Relaxed structures: SrSnHfZrO6

Biaxial strain was applied to SrSnHfZrO6 in the (0001) plane. Positive strain is tensile. Indices refer to the conventional cell of the ordered crystal (R3m). The atoms and the rest of the lattice relaxed, so that the only stress is the imposed one.

SrSnHfZrO6 (R3m), -0.5% biaxial strain in the (0001) plane, relaxed in PBE (VASP):
{"group": "R3m", "cell": {"a": 5.861, "c": 14.699}, "sites": [["Hf", "3a", 0, 0, 0.4862], ["O", "9b", 0.0091, 0.5046, 0.752], ["O", "9b", 0.0219, 0.511, 0.2563], ["Sn", "3a", 0, 0, 0.7032], ["Sr", "3a", 0, 0, 0.2243], ["Zr", "3a", 0, 0, 0.9937]]}

SrSnHfZrO6 (R3m), -1% biaxial strain in the (0001) plane, relaxed in PBE (VASP):
{"group": "R3m", "cell": {"a": 5.832, "c": 14.765}, "sites": [["Hf", "3a", 0, 0, 0.5136], ["O", "9b", 0.1713, 0.3426, 0.5813], ["O", "9b", 0.1774, 0.3549, 0.0771], ["Sn", "3a", 0, 0, 0.2969], ["Sr", "3a", 0, 0, 0.776], ["Zr", "3a", 0, 0, 0.006]]}

SrSnHfZrO6 (R3m), -1.5% biaxial strain in the (0001) plane, relaxed in PBE (VASP):
{"group": "R3m", "cell": {"a": 5.802, "c": 14.832}, "sites": [["Hf", "3a", 0, 0, 0.4866], ["O", "9b", 0.0095, 0.5047, 0.7522], ["O", "9b", 0.0212, 0.5106, 0.2561], ["Sn", "3a", 0, 0, 0.703], ["Sr", "3a", 0, 0, 0.2237], ["Zr", "3a", 0, 0, 0.9942]]}

SrSnHfZrO6 (R3m), -1.5% biaxial strain in the (0001) plane, other dimensions held, relaxed in PBE (VASP):
{"group": "R3m", "cell": {"a": 5.802, "c": 14.635}, "sites": [["Hf", "3a", 0, 0, 0.4865], ["O", "9b", 0.0096, 0.5048, 0.7516], ["O", "9b", 0.0222, 0.5111, 0.2559], ["Sn", "3a", 0, 0, 0.7049], ["Sr", "3a", 0, 0, 0.2252], ["Zr", "3a", 0, 0, 0.9932]]}
